ZrMnCoSn (F-43m)

This crystal was built from TiMnCoSn (F-43m) by replacing Ti by Zr.

How was it computed?
We optimised the atoms and lattice with plane-wave r2SCAN in our DFT code, keeping the symmetry. We then ran RPA@r2SCAN (VASP) on the result. For comparison we relaxed it with the hybrid HSE06 (our DFT code) and PBEsol (our DFT code).

Computing times, on virtual CPUs of a shared AMD EPYC server
Method | k-points | One run
r2SCAN (our DFT code) | 10×10×10 | 24 s on 1 CPU
PBEsol (our DFT code) | 10×10×10 | 17 s on 1 CPU
r2SCAN+SOC (VASP) | 10×10×10 | not given
r2SCAN+rVV10 (our DFT code) | 10×10×10 | 20 s on 1 CPU
HSE06 (our DFT code) | 8×8×8 | 40 s on 4 CPUs
HISS (our DFT code) | 8×8×8 | 77 s on 2 CPUs
RPA@r2SCAN (VASP) | n/a | not given
One run is the wall time to compute the 4-atom cell from scratch, at fixed geometry with those k-points, plus any analysis of its bands, orbitals and charges, which differs between methods. The RPA's time for a cell covers about twenty starts of its program, on the primitive cell and several k-meshes, which count as one run.

The properties listed below are for a state with no moment on Co or Mn. The formation energy's elemental references include antiferromagnetic fcc Mn. The RPA's numerical error is about 5 meV per atom in a crystal with a clear gap and 15 in one without, or at times three times that, so it doesn't resolve smaller differences. Its formation energies count from magnetic elements whose own energies can be 0.1 to 0.2 eV per atom off. The Fermi velocity is from interpolated bands, which at times puts it 10 to 20% too low. The density of states is a broadened average over interpolated bands, and can be 20% or more from the value at the Fermi level itself.

Where are the atoms?
The crystal is cubic, F-43m (No. 216), with a = 6.232 Å. Its sites are Zr 4a (0, 0, 0); Mn 4c (1/4, 1/4, 1/4); Co 4d (1/4, 1/4, 3/4); Sn 4b (0, 0, 1/2).

What does the calculation predict?
Property | r2SCAN | HSE06 | PBEsol | RPA@r2SCAN
Band gap (eV) | 0.17 | 1.01 | 0.00 | n/a
Formation energy (eV/atom) | −0.091 | 0.151 | −0.249 | −0.252
Volume per atom (Å³) | 15.13 | 15.00 | 14.82 | n/a
Bulk modulus (GPa) | 177 | 181 | 182 | n/a
Density of states at E_F (states/eV per atom) | n/a | n/a | 0.31 | n/a
Shear modulus (GPa) | 105 | 121 | 95 | n/a
Debye temperature from elasticity (K) | 460 | 491 | 436 | n/a
Highest phonon at Γ (cm⁻¹) | n/a | 263 | 237 | n/a
Mean Fermi velocity (10⁵ m/s) | n/a | n/a | 1.5 | n/a

The hybrid HISS in our DFT code disagrees on the band gap, giving 1.29 eV.

What is known of its stability?
At 0 K, PBEsol finds no imaginary vibration at the zone centre.